Crystal record: InBPAs (R3m)

InBPAs was built from InAlPAs (R3m; itself made from AlP by substitution) by replacing Al by B.

The geometry is from PBEsol (our DFT code, 420 eV cutoff) under symmetry constraints. Single-point runs followed with the hybrid B3PW91 (PySCF). Values from the machine-learned potential PET-OMat-S and r2SCAN (GPAW) follow a separate relaxation.

Computing times, on virtual CPUs of a shared Intel Xeon (Granite Rapids) server
Method | k-points | One run
PBEsol (our DFT code) | 8×8×8 | 32 s on 1 CPU
r2SCAN (GPAW) | 8×8×8 | not given
B3PW91 (PySCF) | 5×5×5 | not given
PET-OMat-S | n/a | under 1 s on 1 CPU
One run is the wall time to compute the 4-atom cell from scratch, at fixed geometry with those k-points, plus any analysis of its bands, orbitals and charges, which differs between methods.

The B3PW91 k-mesh misses a band edge, which was reached by a step of 0.18 eV along the PBEsol bands. The formation energy's elemental references include orthorhombic P.

The crystal is trigonal (R3m). Its primitive cell in extended XYZ format, in Å:
4
Lattice="1.8693 1.0792 6.335 -1.8693 1.0792 6.335 0 -2.1585 6.335" pbc="T T T"
B 0 0 9.409
P 0 0 7.476
As 0 0 16.384
In 0 0 18.995

In has 1 As at 2.61 and 3 P at 2.45 Å; B has 3 As at 2.25 and 1 P at 1.93 Å.

Property | Method and value
Band gap (eV) | PBEsol gives 0.06, B3PW91 gives 1.18, r2SCAN gives 0.33
Formation energy (eV/atom) | PBEsol gives 0.133, PET-OMat-S gives 0.122
Volume per atom (Å³) | PBEsol gives 19.17, PET-OMat-S gives 19.90, r2SCAN gives 19.49
Bulk modulus (GPa) | PBEsol gives 83, PET-OMat-S gives 73
Shear modulus (GPa) | PBEsol gives 46, PET-OMat-S gives 42
Highest TO phonon at Γ (cm⁻¹) | PBEsol gives 712, PET-OMat-S gives 692

At 0 K, PBEsol finds no imaginary vibration at the zone centre. In PBEsol it is unstable against its elements.